Relaxed structures from a DFT study of Si on F's site in AlF3 (R-3c)

They can include metastable forms and reference structures, such as a clean host or a free molecule. Learned potentials proposed many of the starting structures, and made any amorphous part.

A periodic cell (Al16F47Si, charge -3), relaxed in r2SCAN:
64
Lattice="-4.884 -8.4593 0 -9.768 0 0 -4.884 -2.8198 -8.323" pbc="T T T"
Al -7.351 -6.999 -8.308
F -13.554 -4.59 -7.694
Al -14.334 -2.92 -7.749
F -9.39 -9.517 -7.501
F -13.678 -7.404 -7.372
F -11.536 -5.73 -7.374
F -14.266 -9.84 -7.271
F -16.123 -8.084 -7.281
F -11.273 -8.09 -7.257
F -8.811 -7.199 -7.269
F -6.883 -5.629 -7.28
F -8.734 -3.869 -7.321
F -11.129 -3.241 -7.308
F -6.346 -3.213 -7.316
Al -12.209 -4.46 -6.285
Al -14.685 -8.4 -6.223
Al -9.784 -8.357 -6.244
Al -7.352 -4.224 -6.246
F -12.862 -5.97 -5.324
F -8.448 -5.275 -5.266
Si -3.924 -3.042 -5.349
F -15.7 -9.468 -5.221
F -10.867 -9.356 -5.195
F -13.265 -8.791 -5.193
F -8.348 -8.49 -5.193
F -15.039 -6.972 -5.245
F -10.27 -6.997 -5.17
F -10.747 -4.582 -5.184
F -7.755 -2.778 -5.224
F -6.169 -4.746 -5.095
Al -14.369 -5.364 -4.346
Al -12.222 -9.84 -4.16
Al -2.588 -1.434 -4.233
Al -9.787 -5.628 -4.124
F -6.914 -8.467 -3.177
F -8.764 -1.746 -3.152
F -11.842 -8.464 -3.05
F -13.612 -6.669 -3.1
F -8.705 -6.651 -3.127
F -6.212 -5.988 -3.104
F -9.394 -4.191 -3.136
F -11.225 -2.466 -3.146
F -6.307 -2.443 -3.129
F -11.177 -5.994 -3.029
F -4.379 -4.316 -2.814
F -3.876 -1.522 -2.841
Al -7.183 -7.064 -2.101
Al -9.822 -2.755 -2.078
Al -4.865 -2.78 -2.075
Al -12.285 -7.047 -2.009
F -8.315 -3.263 -1.191
F -8.377 -8.064 -1.057
F -7.725 -5.663 -1.054
F -5.907 -3.888 -1.086
F -10.22 -1.399 -1.083
F -10.804 -7.36 -1.015
F -5.898 -7.433 -1.014
F -12.643 -5.599 -0.992
F -10.803 -3.891 -1.045
F -3.449 -3.066 -0.965
F -5.378 -1.412 -1.008
F -13.187 -8.118 -0.875
Al -7.327 -4.242 -0.056
Al -9.774 -8.443 -0.011

A periodic cell (Al16F47Si, charge +1), relaxed in r2SCAN:
64
Lattice="-4.884 -8.4593 0 -9.768 0 0 -4.884 -2.8198 -8.323" pbc="T T T"
F -14.17 -9.852 -7.324
F -16.07 -8.124 -7.287
F -11.197 -8.104 -7.316
F -13.636 -7.354 -7.273
F -8.739 -7.382 -7.294
F -11.751 -5.632 -7.273
F -6.928 -5.636 -7.325
F -8.775 -3.882 -7.272
F -6.315 -3.197 -7.315
F -11.181 -3.116 -7.287
F -9.37 -9.871 -7.243
F -13.624 -3.85 -7.248
Al -14.624 -8.474 -6.278
Al -9.79 -8.359 -6.26
Al -7.347 -4.248 -6.258
Al -12.081 -4.227 -6.239
F -15.623 -9.597 -5.259
F -10.849 -9.315 -5.178
F -8.357 -8.855 -5.206
F -13.236 -8.807 -5.198
F -15.062 -7.135 -5.168
F -10.179 -6.962 -5.236
F -8.353 -5.289 -5.204
F -13.242 -5.249 -5.198
F -5.964 -4.784 -5.232
F -7.67 -2.819 -5.201
Si -4.232 -2.821 -5.209
F -10.743 -4.499 -5.137
Al -16.966 -9.869 -4.163
Al -12.229 -9.849 -4.146
Al -14.676 -5.74 -4.144
Al -9.741 -5.624 -4.124
F -4.487 -4.229 -3.162
F -3.851 -1.79 -3.157
F -11.81 -8.462 -3.077
F -6.866 -8.466 -3.13
F -13.627 -6.716 -3.106
F -8.752 -6.745 -3.132
F -11.187 -5.972 -3.115
F -6.319 -5.994 -3.093
F -9.285 -4.248 -3.076
F -11.174 -2.522 -3.124
F -6.312 -2.444 -3.09
F -8.768 -1.756 -3.126
Al -7.338 -7.052 -2.073
Al -12.188 -7.044 -2.064
Al -9.737 -2.835 -2.067
Al -4.905 -2.826 -2.035
F -8.306 -8.156 -1.053
F -3.444 -3.176 -1.075
F -10.177 -1.412 -1.051
F -13.216 -8.103 -1.01
F -10.751 -7.377 -1.042
F -5.895 -7.366 -1.04
F -12.628 -5.639 -1.04
F -7.778 -5.638 -1.041
F -10.75 -3.9 -1.039
F -5.893 -3.911 -1.041
F -8.309 -3.121 -1.021
F -5.291 -1.406 -1.032
Al -4.908 -8.452 -0.048
Al -9.739 -8.442 -0.013
Al -12.187 -4.234 -0.017
Al -7.337 -4.226 -0.008

A periodic cell (Al16F47Si, charge +3), relaxed in r2SCAN:
64
Lattice="-4.884 -8.4593 0 -9.768 0 0 -4.884 -2.8198 -8.323" pbc="T T T"
Al -17.023 -7.07 -8.318
F -11.617 -5.752 -7.374
F -8.799 -3.92 -7.353
F -14.165 -9.881 -7.265
F -9.297 -9.891 -7.25
F -16.068 -8.177 -7.315
F -11.169 -8.167 -7.337
F -8.694 -7.365 -7.279
F -13.625 -7.348 -7.28
F -13.572 -3.917 -7.28
F -6.839 -5.65 -7.231
F -6.238 -3.191 -7.209
F -11.213 -3.146 -7.227
Al -12.108 -4.44 -6.416
Al -14.649 -8.456 -6.306
Al -9.722 -8.407 -6.313
Al -7.423 -4.232 -6.33
F -15.672 -9.553 -5.226
F -10.777 -9.558 -5.238
F -8.324 -8.891 -5.153
F -13.252 -8.71 -5.202
F -10.159 -7.057 -5.228
F -15.135 -7.045 -5.24
F -13.236 -5.264 -5.228
F -8.34 -5.254 -5.22
F -10.856 -4.548 -5.182
F -7.714 -2.784 -5.235
F -5.843 -4.445 -5.098
Si -4.818 -2.935 -4.772
Al -12.32 -9.779 -4.202
Al -14.604 -5.819 -4.121
Al -9.752 -5.647 -4.149
Al -7.171 -9.632 -4.017
F -6.042 -2.535 -3.389
F -8.682 -6.721 -3.17
F -4.371 -4.153 -3.212
F -11.198 -2.464 -3.182
F -11.73 -8.524 -3.102
F -6.708 -8.324 -3.051
F -13.586 -6.79 -3.132
F -11.175 -6.021 -3.135
F -6.248 -5.907 -3.072
F -9.342 -4.229 -3.132
F -8.713 -1.778 -3.109
F -3.78 -1.731 -3.063
Al -12.156 -7.058 -2.054
Al -9.742 -2.841 -2.067
Al -7.319 -6.99 -2.025
Al -4.803 -2.794 -1.884
F -8.335 -8.146 -1.076
F -12.638 -5.607 -1.085
F -5.878 -3.942 -1.138
F -10.184 -1.4 -1.06
F -5.383 -1.383 -1.053
F -13.187 -8.129 -1.045
F -10.754 -7.346 -1.008
F -5.9 -7.331 -0.96
F -7.837 -5.634 -1.048
F -10.75 -3.889 -1.047
F -8.287 -3.142 -1.045
F -3.38 -3.111 -0.975
Al -14.621 -8.451 -0.04
Al -9.769 -8.41 -0.006
Al -7.329 -4.291 -0.047

A periodic cell (Al16F47Si, charge -2, atomic moments summing to 0.4 μB), relaxed in r2SCAN:
64
Lattice="-4.884 -8.4593 0 -9.768 0 0 -4.884 -2.8198 -8.323" pbc="T T T"
Al -7.337 -7.024 -8.308
Al -9.775 -2.858 -8.302
Al -14.499 -2.846 -8.059
F -9.369 -9.405 -7.75
F -13.647 -4.501 -7.66
F -14.241 -9.887 -7.265
F -16.106 -8.127 -7.289
F -13.67 -7.402 -7.292
F -8.779 -7.185 -7.278
F -11.648 -5.738 -7.306
F -6.864 -5.644 -7.265
F -8.753 -3.922 -7.265
F -11.166 -3.253 -7.316
F -6.376 -3.216 -7.325
F -11.245 -8.1 -7.225
Al -12.294 -4.389 -6.31
Al -14.68 -8.465 -6.234
Al -9.671 -8.454 -6.244
Al -7.318 -4.247 -6.228
Si -3.782 -2.603 -5.65
F -15.645 -9.518 -5.183
F -10.883 -9.323 -5.165
F -13.267 -8.786 -5.172
F -15.14 -7.093 -5.166
F -10.236 -7.005 -5.209
F -13.184 -5.639 -5.187
F -8.358 -5.271 -5.181
F -5.937 -4.671 -5.16
F -10.82 -4.607 -5.193
F -7.705 -2.805 -5.209
F -8.21 -8.263 -5.138
Al -12.218 -9.846 -4.155
Al -7.422 -9.759 -4.193
Al -9.802 -5.65 -4.155
Al -14.629 -5.691 -4.138
F -6.862 -8.434 -3.1
F -8.749 -6.661 -3.061
F -11.223 -6.031 -3.096
F -6.296 -5.978 -3.067
F -4.436 -4.256 -3.101
F -9.427 -4.22 -3.135
F -11.243 -2.453 -3.136
F -6.291 -2.468 -3.142
F -8.753 -1.777 -3.145
F -11.826 -8.481 -3.048
F -13.683 -6.757 -3.022
F -3.883 -1.555 -2.88
Al -9.815 -2.781 -2.084
Al -4.866 -2.806 -2.086
Al -12.227 -7.071 -2.013
Al -7.285 -7.09 -2.028
F -8.311 -3.279 -1.151
F -12.59 -5.601 -1.053
F -5.875 -3.928 -1.078
F -10.209 -1.372 -1.113
F -13.159 -8.167 -0.957
F -8.359 -8.142 -1.014
F -5.908 -7.491 -1.014
F -10.762 -7.393 -1.017
F -7.731 -5.699 -0.986
F -10.783 -3.872 -1.021
F -3.435 -3.147 -1.05
F -5.359 -1.459 -0.989
Al -7.312 -4.263 -0.006

A periodic cell (Al16F47Si, atomic moments summing to 0.4 μB), relaxed in r2SCAN:
64
Lattice="-4.884 -8.4593 0 -9.768 0 0 -4.884 -2.8198 -8.323" pbc="T T T"
Al -9.779 -2.826 -8.289
F -13.602 -4.176 -7.645
F -11.135 -8.183 -7.362
F -16.064 -8.12 -7.305
F -13.608 -7.419 -7.275
F -8.758 -7.4 -7.336
F -11.652 -5.747 -7.349
F -6.899 -5.652 -7.295
F -8.722 -3.878 -7.28
F -11.213 -3.193 -7.267
F -6.24 -3.215 -7.263
F -14.238 -9.885 -7.248
F -9.226 -9.978 -7.132
Al -12.249 -4.424 -6.353
Al -14.664 -8.472 -6.229
Al -9.741 -8.386 -6.228
Al -7.312 -4.251 -6.243
F -13.19 -5.656 -5.272
F -15.706 -9.508 -5.191
F -10.794 -9.418 -5.209
F -13.239 -8.807 -5.183
F -15.149 -7.115 -5.159
F -10.267 -6.985 -5.245
F -8.359 -5.296 -5.23
F -5.914 -4.681 -5.192
F -10.825 -4.589 -5.208
F -7.668 -2.821 -5.202
Si -3.679 -2.83 -5.2
F -8.308 -8.444 -5.128
Al -12.195 -9.849 -4.163
Al -14.626 -5.714 -4.176
Al -9.78 -5.627 -4.176
Al -7.362 -9.67 -4.045
F -4.338 -4.118 -3.277
F -9.355 -4.213 -3.157
F -11.784 -8.448 -3.111
F -6.766 -8.347 -3.052
F -13.643 -6.695 -3.065
F -8.722 -6.674 -3.128
F -11.181 -5.98 -3.1
F -11.213 -2.443 -3.132
F -6.236 -2.427 -3.144
F -8.721 -1.764 -3.127
F -6.252 -5.91 -3.041
F -3.832 -1.46 -2.753
Al -12.186 -7.046 -2.069
Al -9.778 -2.812 -2.115
Al -7.306 -7.007 -2.036
Al -4.858 -2.75 -2.041
F -10.26 -1.368 -1.157
F -10.769 -3.881 -1.058
F -5.876 -3.939 -1.14
F -8.333 -3.198 -1.081
F -13.221 -8.088 -1.044
F -8.337 -8.078 -1.004
F -10.769 -7.401 -1.026
F -12.608 -5.64 -1.04
F -7.796 -5.637 -1.04
F -3.448 -3.189 -1.042
F -5.885 -7.339 -0.932
F -5.379 -1.452 -0.922
Al -7.306 -4.267 -0.043
Al -12.185 -4.234 -0.012
Al -9.743 -0.066 -0.038

A periodic cell (Al16F47Si, charge +2, atomic moments summing to 0.5 μB), relaxed in r2SCAN:
64
Lattice="-4.884 -8.4593 0 -9.768 0 0 -4.884 -2.8198 -8.323" pbc="T T T"
F -14.223 -9.883 -7.28
F -11.158 -8.173 -7.345
F -16.057 -8.111 -7.277
F -13.588 -7.376 -7.252
F -8.731 -7.426 -7.274
F -11.668 -5.72 -7.316
F -6.909 -5.644 -7.309
F -8.754 -3.886 -7.277
F -11.199 -3.184 -7.269
F -6.268 -3.191 -7.308
F -13.648 -3.867 -7.21
F -9.289 -10.016 -7.083
Al -14.625 -8.468 -6.259
Al -12.008 -4.393 -6.289
Al -9.807 -8.304 -6.211
Al -7.343 -4.263 -6.25
Si -4.178 -2.748 -5.602
F -15.695 -9.558 -5.22
F -10.78 -9.401 -5.187
F -13.227 -8.829 -5.196
F -8.349 -8.829 -5.158
F -15.043 -7.095 -5.166
F -10.229 -6.944 -5.208
F -13.18 -5.259 -5.233
F -8.342 -5.308 -5.201
F -5.883 -4.673 -5.244
F -7.643 -2.826 -5.209
F -10.742 -4.488 -5.116
Al -14.652 -5.692 -4.133
Al -9.728 -5.622 -4.099
Al -7.334 -1.403 -4.138
Al -7.202 -9.731 -4.028
F -4.439 -4.208 -3.191
F -11.178 -2.514 -3.169
F -11.797 -8.458 -3.097
F -8.733 -6.766 -3.15
F -13.616 -6.703 -3.107
F -11.167 -5.967 -3.091
F -6.317 -5.943 -3.096
F -9.262 -4.245 -3.091
F -6.254 -2.446 -3.142
F -8.754 -1.771 -3.116
F -3.792 -1.754 -3.137
F -6.773 -8.387 -3.042
Al -12.18 -7.044 -2.069
Al -7.338 -6.989 -2.056
Al -9.735 -2.862 -2.087
Al -4.869 -2.838 -2.064
F -7.823 -5.623 -1.053
F -10.755 -3.907 -1.06
F -5.892 -3.934 -1.086
F -3.438 -3.19 -1.057
F -10.222 -1.43 -1.093
F -13.237 -8.118 -1.01
F -8.292 -8.123 -1.044
F -10.771 -7.409 -1.023
F -5.89 -7.274 -0.987
F -12.63 -5.665 -1.013
F -8.322 -3.118 -0.996
F -5.271 -1.422 -1.037
Al -4.957 -8.481 -0.155
Al -9.733 -8.456 -0.016
Al -7.321 -4.269 -0.043
Al -12.176 -4.242 -0.017

A periodic cell (Al16F47Si, charge +3), relaxed in r2SCAN:
64
Lattice="-4.884 -8.4593 0 -9.768 0 0 -4.884 -2.8198 -8.323" pbc="T T T"
F -11.617 -5.766 -7.361
F -14.217 -9.878 -7.27
F -9.279 -9.875 -7.261
F -11.153 -8.171 -7.348
F -16.079 -8.113 -7.282
F -13.606 -7.365 -7.262
F -8.702 -7.305 -7.274
F -6.844 -5.596 -7.275
F -13.556 -3.903 -7.298
F -8.772 -3.896 -7.34
F -11.207 -3.17 -7.23
F -6.132 -3.136 -7.031
Al -12.093 -4.456 -6.402
Al -14.654 -8.446 -6.28
Al -9.711 -8.349 -6.33
Al -7.46 -4.276 -6.275
F -10.789 -9.619 -5.292
F -15.712 -9.539 -5.216
F -8.353 -8.885 -5.173
F -13.249 -8.776 -5.192
F -10.202 -7.077 -5.199
F -15.085 -7.021 -5.204
F -8.372 -5.326 -5.221
F -13.24 -5.219 -5.235
F -10.836 -4.554 -5.178
F -7.761 -2.82 -5.201
Si -4.978 -2.822 -5.211
F -5.91 -4.476 -5.105
Al -12.341 -9.822 -4.128
Al -14.598 -5.749 -4.073
Al -9.771 -5.652 -4.123
Al -7.208 -9.642 -4
F -6.138 -2.502 -3.366
F -11.204 -2.467 -3.172
F -11.728 -8.498 -3.131
F -13.59 -6.789 -3.123
F -8.718 -6.734 -3.149
F -11.194 -5.98 -3.115
F -6.276 -5.927 -3.061
F -9.331 -4.221 -3.136
F -4.396 -4.224 -3.145
F -8.77 -1.742 -3.063
F -3.788 -1.74 -3.112
F -6.731 -8.333 -3.039
Al -12.159 -7.048 -2.064
Al -9.771 -2.848 -2.058
Al -7.333 -6.992 -2.024
Al -4.823 -2.828 -2.001
F -13.177 -8.155 -1.073
F -8.329 -8.145 -1.064
F -10.758 -3.912 -1.054
F -5.909 -3.924 -1.141
F -5.346 -1.406 -1.074
F -10.761 -7.365 -1.024
F -12.646 -5.639 -1.038
F -7.846 -5.639 -1.041
F -8.323 -3.136 -1.024
F -3.406 -3.127 -1.016
F -10.23 -1.413 -1.006
F -5.917 -7.352 -0.931
Al -14.591 -8.449 -0.083
Al -7.331 -4.286 -0.058
Al -9.773 -8.431 -0.024
Al -12.158 -4.229 -0.016

A periodic cell (Al16F47Si, charge +2, atomic moments summing to 0.4 μB), relaxed in r2SCAN:
64
Lattice="-4.884 -8.4593 0 -9.768 0 0 -4.884 -2.8198 -8.323" pbc="T T T"
F -14.197 -9.867 -7.3
F -11.195 -8.162 -7.324
F -16.07 -8.123 -7.288
F -13.625 -7.359 -7.266
F -8.741 -7.391 -7.294
F -11.675 -5.715 -7.335
F -6.919 -5.638 -7.306
F -8.784 -3.888 -7.278
F -11.216 -3.15 -7.258
F -6.284 -3.191 -7.281
F -9.344 -9.937 -7.159
F -13.624 -3.892 -7.235
Al -14.633 -8.472 -6.278
Al -9.784 -8.355 -6.263
Al -12.078 -4.381 -6.337
Al -7.365 -4.25 -6.266
F -15.671 -9.586 -5.239
F -10.767 -9.432 -5.17
F -13.226 -8.808 -5.206
F -8.329 -8.83 -5.178
F -15.082 -7.113 -5.176
F -10.198 -6.984 -5.228
F -13.213 -5.28 -5.227
F -8.348 -5.291 -5.203
F -5.876 -4.664 -5.244
F -10.794 -4.509 -5.155
F -7.665 -2.82 -5.201
Si -4.279 -2.824 -5.213
Al -12.246 -9.848 -4.139
Al -16.959 -9.715 -4.062
Al -14.669 -5.744 -4.14
Al -9.751 -5.626 -4.125
F -4.461 -4.164 -3.247
F -11.206 -2.489 -3.151
F -3.846 -1.748 -3.166
F -11.803 -8.46 -3.096
F -6.787 -8.381 -3.064
F -13.632 -6.706 -3.101
F -8.74 -6.741 -3.143
F -11.186 -5.974 -3.111
F -6.32 -5.934 -3.089
F -9.311 -4.233 -3.102
F -6.277 -2.45 -3.129
F -8.775 -1.752 -3.119
Al -12.187 -7.043 -2.063
Al -9.749 -2.837 -2.072
Al -7.343 -7.002 -2.045
Al -4.907 -2.825 -2.015
F -5.894 -3.961 -1.084
F -10.764 -3.89 -1.051
F -3.447 -3.171 -1.075
F -10.198 -1.405 -1.06
F -13.223 -8.107 -1.01
F -8.311 -8.144 -1.048
F -10.765 -7.387 -1.028
F -5.901 -7.311 -0.991
F -12.636 -5.638 -1.04
F -7.841 -5.636 -1.042
F -8.315 -3.13 -1.023
F -5.312 -1.413 -1.024
Al -4.913 -8.452 -0.069
Al -9.753 -8.442 -0.007
Al -7.34 -4.272 -0.036
Al -12.185 -4.235 -0.017

A periodic cell (Al16F47Si, charge +1), relaxed in r2SCAN:
64
Lattice="-4.884 -8.4593 0 -9.768 0 0 -4.884 -2.8198 -8.323" pbc="T T T"
Al -12.254 -7.031 -8.314
Al -14.585 -2.871 -8.307
Al -9.74 -2.852 -8.319
F -8.9 -7.365 -7.526
F -14.207 -9.82 -7.395
F -11.328 -8.22 -7.336
F -13.696 -7.32 -7.284
F -11.748 -5.681 -7.274
F -6.941 -5.671 -7.34
F -13.598 -3.932 -7.266
F -6.261 -3.223 -7.306
F -11.19 -3.136 -7.325
F -9.28 -9.901 -7.212
F -16.13 -8.123 -7.245
F -8.726 -3.868 -7.24
Al -9.854 -8.405 -6.399
Al -14.637 -8.472 -6.286
Al -7.287 -4.282 -6.262
Al -12.137 -4.263 -6.232
F -8.338 -8.299 -5.412
F -15.509 -9.822 -5.318
F -13.186 -8.852 -5.28
F -10.306 -7.041 -5.296
F -5.848 -4.66 -5.259
F -10.601 -4.642 -5.284
F -10.686 -9.508 -5.177
F -13.167 -5.352 -5.184
F -8.245 -5.411 -5.193
F -7.664 -2.868 -5.224
F -15.069 -7.16 -5.113
Si -11.963 -2.362 -4.725
Al -9.712 -5.719 -4.21
Al -14.617 -5.644 -4.159
Al -7.318 -1.445 -4.2
Al -8.101 -8.945 -3.827
F -11.112 -2.841 -3.277
F -11.842 -8.493 -3.161
F -8.674 -7.057 -3.245
F -4.463 -4.095 -3.22
F -8.8 -1.826 -3.217
F -13.623 -6.658 -3.077
F -11.109 -6.052 -3.144
F -6.293 -5.909 -3.057
F -9.211 -4.405 -3.07
F -6.413 -2.529 -3.074
F -6.714 -8.349 -2.946
F -4.373 -1.29 -2.86
Al -12.171 -7.088 -2.098
Al -9.697 -2.897 -2.102
Al -4.988 -2.834 -2.018
Al -7.194 -6.958 -1.912
F -3.408 -3.145 -1.195
F -10.707 -7.491 -1.136
F -12.539 -5.668 -1.073
F -7.872 -5.604 -1.055
F -10.165 -1.416 -1.127
F -13.184 -8.135 -1.034
F -8.26 -8.134 -1.021
F -5.915 -4.004 -1.046
F -10.729 -3.904 -1.04
F -8.288 -3.112 -1.048
F -5.805 -7.29 -0.9
F -5.364 -1.563 -0.812
Al -12.217 -4.236 -0.064

A periodic cell (Al16F47Si, charge +3), relaxed in r2SCAN:
64
Lattice="-4.884 -8.4593 0 -9.768 0 0 -4.884 -2.8198 -8.323" pbc="T T T"
Al -14.572 -2.863 -8.297
F -14.204 -9.873 -7.379
F -8.719 -3.855 -7.366
F -11.242 -8.262 -7.319
F -16.064 -8.161 -7.262
F -8.75 -7.466 -7.28
F -13.615 -7.326 -7.296
F -11.586 -5.759 -7.341
F -6.922 -5.671 -7.308
F -13.623 -4.018 -7.312
F -11.246 -3.178 -7.305
F -6.279 -3.174 -7.334
F -9.236 -9.965 -7.158
Al -12.192 -4.433 -6.427
Al -9.811 -8.491 -6.301
Al -14.579 -8.435 -6.313
Al -7.289 -4.246 -6.29
F -10.223 -7.023 -5.255
F -5.84 -4.613 -5.279
F -10.77 -4.447 -5.25
F -15.59 -9.709 -5.223
F -13.213 -8.849 -5.242
F -15.053 -7.117 -5.182
F -13.125 -5.337 -5.245
F -8.362 -5.291 -5.241
F -7.717 -2.85 -5.237
F -10.733 -9.528 -5.149
F -8.427 -8.7 -4.998
Si -11.805 -2.385 -4.766
Al -14.598 -5.645 -4.23
Al -9.797 -5.587 -4.236
Al -7.33 -1.461 -4.175
Al -8.553 -8.548 -3.266
F -8.773 -6.806 -3.217
F -11.177 -5.988 -3.176
F -4.393 -4.206 -3.212
F -11.22 -2.549 -3.233
F -8.779 -1.792 -3.154
F -11.734 -8.488 -3.143
F -6.835 -8.29 -3.077
F -13.646 -6.719 -3.136
F -6.292 -5.845 -3.144
F -9.336 -4.263 -3.12
F -6.34 -2.54 -3.096
F -3.974 -1.733 -3.064
Al -12.212 -7.062 -2.108
Al -7.016 -6.865 -1.968
Al -4.951 -2.963 -2.039
Al -9.672 -2.848 -2.02
F -8.39 -8.207 -1.382
F -10.726 -7.44 -1.121
F -12.584 -5.67 -1.054
F -5.887 -4.106 -1.078
F -10.76 -3.872 -1.059
F -3.481 -3.218 -1.058
F -10.176 -1.387 -1.107
F -13.169 -8.158 -1.036
F -7.856 -5.694 -1.035
F -8.243 -3.163 -1.027
F -5.333 -1.485 -1.026
F -5.748 -7.282 -0.924
Al -12.197 -4.265 -0.007
Al -7.308 -4.303 -0.01
Al -4.919 -0.035 -0.018

A periodic cell (Al38F113Si, charge -3), relaxed in r2SCAN:
152
Lattice="0 0 -12.4844 7.326 9.8692 4.1615 12.21 -1.4099 -4.1615" pbc="T T T"
Al 12.222 1.51 -14.576
F 11.715 2.923 -13.553
F 6.322 0.349 -13.53
F 11.141 0.499 -13.542
F 8.726 1.076 -13.501
F 13.629 1.367 -13.486
Al 4.902 -0.027 -12.492
Al 9.801 -0.004 -12.497
Al 12.196 4.258 -12.499
F 8.359 3.171 -11.464
F 12.685 5.664 -11.501
F 15.657 7.431 -11.463
F 18.123 8.041 -11.473
F 10.797 -1.03 -11.412
F 8.369 -0.345 -11.439
F 5.294 1.38 -11.421
F 10.189 1.414 -11.44
F 13.189 3.179 -11.439
F 5.9 3.837 -11.417
F 10.781 3.908 -11.436
F 15.642 3.872 -11.445
Al 4.852 2.787 -10.379
Al 9.784 2.799 -10.41
Al 14.624 2.789 -10.409
Al 12.213 7.032 -10.432
Al 17.086 7.044 -10.42
Al 12.219 -1.37 -10.331
F 11.24 5.844 -9.499
F 15.935 5.995 -9.468
F 8.842 6.557 -9.522
F 8.751 1.74 -9.372
F 11.219 2.47 -9.369
F 4.466 4.232 -9.363
F 9.354 4.155 -9.363
F 14.186 4.208 -9.363
F 11.83 8.452 -9.43
F 16.678 8.485 -9.383
F 6.926 -0.011 -9.35
F 13.626 1.749 -9.315
F 3.832 1.78 -9.347
F 6.306 2.455 -9.349
F 6.317 5.952 -9.347
F 13.596 6.704 -9.347
F 11.693 -0.009 -9.233
Al 9.822 5.584 -8.383
Al 2.284 1.377 -8.347
Al 7.335 1.413 -8.296
Al 12.199 1.397 -8.269
Al 4.879 5.63 -8.318
Al 14.633 5.628 -8.334
F 8.516 8.052 -7.698
Al 7.718 9.717 -7.68
F 8.373 5.256 -7.375
F 10.573 6.878 -7.435
F 10.862 9.373 -7.381
F 8.354 0.377 -7.256
F 5.901 1.065 -7.273
F 10.739 1.167 -7.261
F 2.856 2.827 -7.279
F 7.712 2.84 -7.266
F 12.671 2.806 -7.254
F 10.799 4.46 -7.326
F 5.886 4.578 -7.271
F 15.646 4.579 -7.298
F 13.205 5.299 -7.291
F 5.249 7.034 -7.306
F 15.085 7.04 -7.296
F 13.294 8.79 -7.309
F 13.2 0.324 -7.205
F 3.442 0.372 -7.242
F 0.994 1.295 -6.955
Al 9.863 8.156 -6.33
Al 4.853 0.018 -6.25
Al 9.818 0.022 -6.181
Al 12.21 4.22 -6.241
Al 7.337 4.309 -6.226
Al 14.687 8.449 -6.237
F 9.23 6.684 -5.387
F 6.993 5.727 -5.251
F 11.402 8.075 -5.293
Si 8.404 9.606 -5.333
F 6.286 -0.327 -5.192
F 11.181 -0.275 -5.219
F 4.483 1.435 -5.19
F 9.293 1.448 -5.169
F 14.248 1.444 -5.179
F 6.297 3.231 -5.174
F 11.203 3.168 -5.192
F 3.835 3.893 -5.174
F 8.761 3.891 -5.222
F 13.668 3.917 -5.228
F 11.837 5.609 -5.181
F 16.638 5.666 -5.169
F 13.74 7.349 -5.17
F 16.107 8.134 -5.201
F 18.512 7.448 -5.106
F 6.045 7.913 -5.099
Al 7.695 7.383 -4.405
Al 9.75 2.858 -4.161
Al 14.662 2.861 -4.16
Al 12.253 7.05 -4.167
Al 4.859 2.837 -4.136
Al 17.097 7.065 -4.122
F 12.575 0.308 -3.309
F 8.381 6.108 -3.163
F 7.733 0.031 -3.124
F 5.892 1.763 -3.112
F 10.732 1.873 -3.077
F 3.428 2.423 -3.099
F 8.311 2.529 -3.103
F 13.211 2.659 -3.122
F 5.258 4.211 -3.08
F 10.161 4.295 -3.143
F 15.117 4.271 -3.128
F 13.237 5.973 -3.112
F 5.912 6.692 -3.057
F 10.84 6.748 -3.1
F 15.647 6.745 -3.096
F 12.655 8.464 -3.101
F 17.467 8.489 -3.107
F 2.848 -0.037 -3.005
F 7.744 8.39 -2.784
Al 7.326 1.434 -2.077
Al 4.91 5.7 -2.099
Al 9.739 5.709 -2.112
Al 14.662 5.652 -2.072
Al 2.398 1.375 -1.973
F 8.726 4.623 -1.06
F 13.639 4.576 -1.052
F 16.037 8.829 -1.052
F 3.909 1.093 -1.02
F 6.899 2.827 -1.025
F 3.866 4.617 -1.046
F 6.271 5.279 -0.991
F 11.173 5.346 -1.033
F 16.073 5.293 -1.036
F 9.367 7.095 -1.032
F 14.218 7.056 -1.036
F 11.193 8.841 -0.997
F 8.761 9.622 -0.899
F 1.49 0.333 -0.831
Al 7.312 4.248 0.013
Al 9.754 8.482 0.035
Al 14.649 8.486 -0.012
F 3.451 3.191 1.039
F 7.687 5.647 1.04
F 10.793 7.379 1.019
F 8.334 8.09 1.035
F 13.231 8.12 1.029
F 5.863 7.375 1.063
Al 7.317 7.088 2.135
F 6.909 8.458 3.101
